Orthorhombic B3PAsSb from first principles

This crystal was modelled from Ga3PAsSb (Imm2; itself made from GaSb by substitution) by replacing Ga by B.

LDA: plane-wave DFT (Quantum ESPRESSO), gave the structure
HSE06: hybrid DFT (VASP), at the LDA geometry
MACE-MPA-0: machine-learned potential, relaxed for itself

Computing times, on virtual CPUs of a shared server
Method | k-points | One run
LDA (Quantum ESPRESSO) | 7×7×7 | 2.4 min on 1 CPU
r2SCAN+rVV10 (VASP) | 7×7×7 | not given
HSE06 (VASP) | 4×4×4 | not given
MACE-MPA-0 | n/a | under 1 s on 1 CPU
One run is the wall time to compute the 6-atom cell from scratch, at fixed geometry with those k-points, plus any analysis of its bands, orbitals and charges, which differs between methods.

The formation energy's elemental references include orthorhombic P.

The crystal is orthorhombic (Imm2). Its primitive cell in POSCAR format:
B3PAsSb
1.0
0 -3.3922 0
-3.3963 0 0
1.6982 -1.6961 -7.2504
P B As Sb
1 3 1 1
Direct
0.0874 0.4126 0.8253
0.015 0.985 0.97
0.3238 0.6762 0.3525
0.6614 0.3386 0.6772
0.7437 0.7563 0.5126
0.4188 0.0812 0.1624

At 0 K, LDA in the program VASP finds no imaginary vibration at the zone centre. In LDA it is unstable against its elements.

Property | LDA | HSE06 | MACE-MPA-0
Band gap (eV) | 0.49 | 1.20 | n/a
Formation energy (eV/atom) | 0.057 | n/a | 0.069
Volume per atom (Å³) | 13.92 | n/a | 14.53
Bulk modulus (GPa) | n/a | n/a | 155

In LDA the gap is nearly direct; the valence edge is mainly B p and Sb p; the conduction edge is mainly B s and P p. Local-orbital PBEsol in the program CP2K has no result, as it failed a test of convergence.